Relaxed structures: HfZrGe2O8

In HfZrGe2O8, every Ge atom was replaced by Si or Ti. Each began in the structure of HfZrGe2O8, and the atoms and the lattice relaxed within its symmetry.

HfZrTi2O8 (I-4), held on the lattice of HfZrGe2O8, relaxed in PBE (VASP):
{"group": "I-4", "cell": {"a": 4.901, "c": 10.644}, "sites": [["Hf", "2d", 0, 0.5, 0.75], ["O", "8g", 0.1873, 0.7332, 0.9131], ["O", "8g", 0.1902, 0.2336, 0.3357], ["Ti", "2a", 0, 0, 0], ["Ti", "2c", 0, 0.5, 0.25], ["Zr", "2b", 0, 0, 0.5]]}
